Trigonal CoCrO3 from first principles

The starting structure is that of ZnTiO3 (R3c), with Zn replaced by Co, and Ti replaced by Cr.

VASP relaxed the atoms and the lattice in PBE+U, with PBE PAW potentials (O, Cr_pv, Co), a 520 eV cutoff, Gaussian smearing of 0.05 eV, U = 3.7 eV on Cr d, U = 3.32 eV on Co d and 6×6×6 k-points along the computed cell's own vectors. r2SCAN was run once at that geometry, with no U, from the same starting spins. Its potential for Cr has the 3p shell in the core. The spins are collinear and spin–orbit coupling is left out, so no moment has an orbital part. An atom's moment is the part within a sphere round it, so the atoms' moments needn't add up to the cell's. In a test, such moments on V to Ni lay typically 0.2 to 0.4 μB from measured ordered moments. In a test, a search of spin orders like the one below ended with antiparallel spins for three in four known antiferromagnets, and with parallel ones for seven in eight ferromagnets.

Computing times, on virtual CPUs of a shared server
Method | k-points | Work | Runs | Total CPU time
PBE+U (VASP) | 6×6×6 | 1 cell of 10 atoms, relaxed | 18 | 3.4 h
r2SCAN (VASP) | 6×6×6 | 1 cell of 10 atoms, fixed geometry | 1 | 11 min
A total includes any relaxation, mostly from another method's geometry, and further runs for band edges, spin states, other properties or references, whose cells and meshes can differ.

The PBE+U formation energy is against the pure elements, each relaxed by the same method but with no U on Cr or Co. It includes the fitted corrections of Wang et al. (2021) that the Materials Project uses: −0.687 eV for each O, −1.999 eV for each Cr and −1.638 eV for each Co. In a test on known compounds, such values lay typically 0.05 eV per atom from measured enthalpies, and over 0.18 in one case of ten. It doesn't show whether the crystal is stable against other compounds.

The crystal is trigonal (R3c). Its 10-atom cell in JSON:
{"lattice_angstrom": [[2.4716, 1.427, 4.4754], [-2.4716, 1.427, 4.4754], [0.0, -2.854, 4.4754]], "species": ["O", "O", "O", "O", "O", "O", "Cr", "Cr", "Co", "Co"], "fractional": [[0.5836, 0.9077, 0.1888], [0.1888, 0.5836, 0.9077], [0.9077, 0.1888, 0.5836], [0.6888, 0.4077, 0.0836], [0.0836, 0.6888, 0.4077], [0.4077, 0.0836, 0.6888], [0.4933, 0.4933, 0.4933], [0.9933, 0.9933, 0.9933], [0.797, 0.797, 0.797], [0.297, 0.297, 0.297]]}

Spin moments in μB, in the same order of atoms:
PBE+U: −0.05 −0.05 −0.05 −0.05 −0.05 −0.05 2.94 2.94 0.13 0.13
r2SCAN: −0.04 −0.04 −0.04 −0.04 −0.04 −0.04 2.86 2.86 0.19 0.19

Property | Method and value
Net spin moment of the 10-atom cell | PBE+U gives 6.00 μB, r2SCAN gives 6.00 μB
Formation energy | PBE+U gives −1.798 eV/atom
Volume | PBE+U gives 9.47 Å³ per atom

In PBE+U the state given has parallel spins, and a gap at the computed k-points. Its spins started with sizes of 4 μB on Cr and 0.6 μB on Co. The crystal was first relaxed from a start with parallel spins, and two other patterns of signs were then tried at that geometry. The first state is the one given. The nearest other had antiparallel spins that cancel, and lay 14 meV per atom of Cr above it. An order that wasn't tried may lie lower. The same was done from high starting moments on Co, which ended 42 meV per atom higher, with up to 2.0 μB on Co. The relaxation kept the symmetry of the atoms and their starting spins. Any distortions of under 0.02 Å were then averaged out.